Relaxed structures: MgCdZnO3

One point defect at a time was put into MgCdZnO3: Cd vacancy; H interstitial. The perfect cell has 30 atoms. Its lattice was held, and the atoms relaxed.

A neutral Cd vacancy in MgCdZnO3 (Imm2), 30-atom cell, spin-polarized, relaxed in PBEsol (VASP):
29
Lattice="-6.6622 3.3415 0 -3.3311 -6.6829 0 -4.9967 -1.6707 7.1115" pbc="T T T"
Cd -3.354 -3.468 0.014
Cd -6.639 0.126 0.014
O -6.662 -5.012 1.383
O -3.337 -1.697 1.384
O -6.656 -1.645 1.384
O -9.979 -1.608 1.527
O -6.677 1.608 1.527
Mg -8.314 -4.996 2.469
Mg -5.01 -5.029 2.469
Mg -8.299 -1.683 2.493
Mg -4.997 -1.671 2.461
Mg -8.357 1.683 2.493
O -5.007 -3.353 3.536
O -4.986 0.011 3.536
O -8.314 -3.352 3.573
O -11.673 -3.331 3.573
O -8.328 0 3.568
Zn -9.993 -3.341 4.633
Zn -10.014 -0.02 4.624
Zn -6.642 0.02 4.624
Zn -6.681 -6.684 4.651
Zn -6.644 -3.34 4.651
O -6.686 -1.654 5.592
O -9.969 1.654 5.592
O -10.026 -5.007 5.714
O -6.662 -5.012 5.714
O -9.961 -1.676 5.714
Cd -11.783 -4.99 7.099
Cd -8.203 -1.693 7.099

A neutral H interstitial in MgCdZnO3 (Imm2), 30-atom cell, relaxed in PBEsol (VASP):
31
Lattice="-6.6622 3.3415 0 -3.3311 -6.6829 0 -4.9967 -1.6707 7.1115" pbc="T T T"
Cd -10.007 -3.319 0.279
O -6.624 -4.998 1.39
O -6.611 -1.669 1.391
O -3.26 -1.639 1.407
O -9.925 -1.552 1.473
O -6.611 1.609 1.485
Mg -4.936 -1.641 2.434
Mg -8.261 -5.005 2.488
Mg -4.964 -4.953 2.457
Mg -8.238 -1.648 2.482
Mg -8.293 1.663 2.505
O -11.581 -3.301 3.496
O -8.262 -3.324 3.536
O -4.947 -3.301 3.527
O -4.93 0.01 3.538
O -8.242 0 3.563
Zn -6.56 -6.517 4.532
Zn -9.918 -0.134 4.533
Zn -9.929 -3.333 4.61
Zn -6.608 -3.306 4.625
Zn -6.585 0.033 4.64
H -4.503 -1.641 5.215
O -10.198 1.691 5.492
O -10.034 -4.986 5.696
O -6.613 -4.965 5.699
O -9.904 -1.682 5.703
O -6.431 -1.644 5.707
Cd -11.682 -5.001 7.103
Cd -8.315 -4.963 7.079
Cd -11.591 -1.659 7.098
Cd -8.201 -1.659 7.075
